Relaxed structures: Ti2Cr

Superlattices of Ti2Cr and Ti2Mn were built with (110) interfaces. Each has n planes of Cr and then n of Mn, and n was varied. Each stands free: its atoms and lattice relaxed, so the two kinds of layer share one in-plane lattice. The two pure crystals are given unstrained, in the same structure.

Ti2Cr (I4/mmm), relaxed in TPSS (VASP):
{"group": "I4/mmm", "cell": {"a": 3.053, "c": 9.487}, "sites": [["Cr", "2a", 0, 0, 0], ["Ti", "4e", 0, 0, 0.3516]]}

Ti4MnCr (Cmmm), 1 + 1 superlattice, relaxed in PBEsol (VASP):
{"group": "Cmmm", "cell": {"a": 4.247, "b": 9.423, "c": 4.281}, "sites": [["Cr", "2c", 0, 0.5, 0.5], ["Mn", "2a", 0, 0, 0], ["Ti", "4i", 0, 0.3528, 0], ["Ti", "4j", 0, 0.1484, 0.5]]}

Ti4MnCr (Cmmm), 1 + 1 superlattice, relaxed in TPSS (VASP):
{"group": "Cmmm", "cell": {"a": 4.265, "b": 9.467, "c": 4.303}, "sites": [["Cr", "2c", 0, 0.5, 0.5], ["Mn", "2a", 0, 0, 0], ["Ti", "4i", 0, 0.3529, 0], ["Ti", "4j", 0, 0.1483, 0.5]]}

Ti4MnCr (Cmme), 2 + 2 superlattice, spin-polarized, relaxed in PBEsol (VASP):
{"group": "Cmme", "cell": {"a": 4.26, "b": 9.446, "c": 8.515}, "sites": [["Cr", "4g", 0, 0.25, 0.3765], ["Mn", "4g", 0, 0.25, 0.8749], ["Ti", "8m", 0, 0.101, 0.1205], ["Ti", "8m", 0, 0.1019, 0.6307]]}

Ti2Mn (I4/mmm), relaxed in r2SCAN (VASP):
{"group": "I4/mmm", "cell": {"a": 3.018, "c": 9.572}, "sites": [["Mn", "2a", 0, 0, 0], ["Ti", "4e", 0, 0, 0.3535]]}

Ti2Mn (I4/mmm), relaxed in PBEsol (VASP):
{"group": "I4/mmm", "cell": {"a": 2.984, "c": 9.433}, "sites": [["Mn", "2a", 0, 0, 0], ["Ti", "4e", 0, 0, 0.3521]]}

Ti2Mn (I4/mmm), relaxed in TPSS (VASP):
{"group": "I4/mmm", "cell": {"a": 2.997, "c": 9.484}, "sites": [["Mn", "2a", 0, 0, 0], ["Ti", "4e", 0, 0, 0.3521]]}
